Crystal record: NiCuSn2 (Pnnm)

NiCuSn2 was derived from AuCuSn2 (Pnnm; itself made from AuSn by substitution) by replacing Au by Ni.

Method
PBE: plane-wave DFT (Quantum ESPRESSO), gave the structure
SevenNet-0: machine-learned potential, relaxed for itself
RPBE: plane-wave DFT (VASP), relaxed for itself

Computing times, on virtual CPUs of a shared server
Method | k-points | One run
PBE (Quantum ESPRESSO) | 7×5×8 | 4.8 min on 8 CPUs
RPBE (VASP) | 7×5×8 | not given
SevenNet-0 | n/a | under 1 s on 1 CPU
One run is the wall time to compute the 8-atom cell from scratch, at fixed geometry with those k-points, plus any analysis of its bands, orbitals and charges, which differs between methods.

The density of states is a broadened average over interpolated bands, and can be 20% or more from the value at the Fermi level itself. The properties listed below are for a state with no moment on Ni.

Properties
Property | Method and value
Formation energy (eV/atom) | PBE gives −0.129, SevenNet-0 gives −0.151, RPBE gives −0.112
Volume per atom (Å³) | PBE gives 18.27, SevenNet-0 gives 18.37, RPBE gives 18.80
Bulk modulus (GPa) | SevenNet-0 gives 89
Density of states at E_F (states/eV per atom) | PBE gives 0.43, RPBE gives 0.44
Highest phonon at Γ (cm⁻¹) | SevenNet-0 gives 229

It has no band gap in PBE, and the states at the Fermi level are mainly Ni d and Sn p.

Stability
At 0 K, local-orbital WC in the program SIESTA finds no imaginary vibration at the zone centre.

Structure
{"space_group": "Pnnm (No. 58)", "abc_angstrom": [5.12, 7.034, 4.058], "angles": [90, 90, 90], "sites": [["Cu", "2a", 0, 0, 0], ["Sn", "4g", 0.2443, 0.6663, 0], ["Ni", "2d", 0.5, 0, 0]]}